Crystal record: K2NaLiTa4O12 (Amm2)

This crystal was built from KLiTa2O6 (Pmm2; itself made from KNbO3 by substitution) by replacing 50% of the Li by Na in an ordered pattern.

The geometry is from PBEsol (Quantum ESPRESSO, 50 Ry cutoff) under symmetry constraints. Single-point runs followed with the hybrid HSE03 (VASP). Values from the machine-learned potential SevenNet-l3i5 follow a separate relaxation.

Computing times, on virtual CPUs of a shared server
Method | k-points | One run
PBEsol (Quantum ESPRESSO) | 4×4×3 | 2.7 min on 8 CPUs
r2SCAN (VASP) | 4×4×3 | not given
HSE03 (VASP) | 2×2×2 | not given
SevenNet-l3i5 | n/a | 1.9 s on 1 CPU
One run is the wall time to compute the 20-atom cell from scratch, at fixed geometry with those k-points, plus any analysis of its bands, orbitals and charges, which differs between methods.

An atom moved by 1.0 Å as the cell relaxed, so its bonds may not be those that it was built with.

{"space_group": "Amm2 (No. 38)", "abc_angstrom": [7.917, 7.923, 7.973], "angles": [90, 90, 90], "sites": [["Na", "2a", 0, 0, 0.0196], ["Li", "2a", 0, 0, 0.6246], ["O", "4d", 0, 0.2605, 0.2235], ["O", "4c", 0.2437, 0, 0.2358], ["O", "4c", 0.242, 0, 0.7224], ["O", "8f", 0.2489, 0.2588, 0.4835], ["O", "4e", 0.5, 0.2514, 0.2334], ["K", "2b", 0.5, 0, 0.9894], ["K", "2b", 0.5, 0, 0.4909], ["Ta", "8f", 0.2484, 0.2488, 0.2452]]}

At 0 K, SevenNet-l3i5 finds no imaginary vibration in a supercell of 80 atoms.

Band gap (eV): PBEsol gives 2.28, HSE03 gives 3.41
Formation energy (eV/atom): PBEsol gives −2.724, SevenNet-l3i5 gives −2.654
Volume per atom (Å³): PBEsol gives 12.50, SevenNet-l3i5 gives 12.93
Bulk modulus (GPa): SevenNet-l3i5 gives 151
Harmonic-mean electron mass (m_e): PBEsol gives 0.456

In PBEsol the gap is direct in this ordered cell; the valence edge is mainly O p; the conduction edge is mainly Ta d.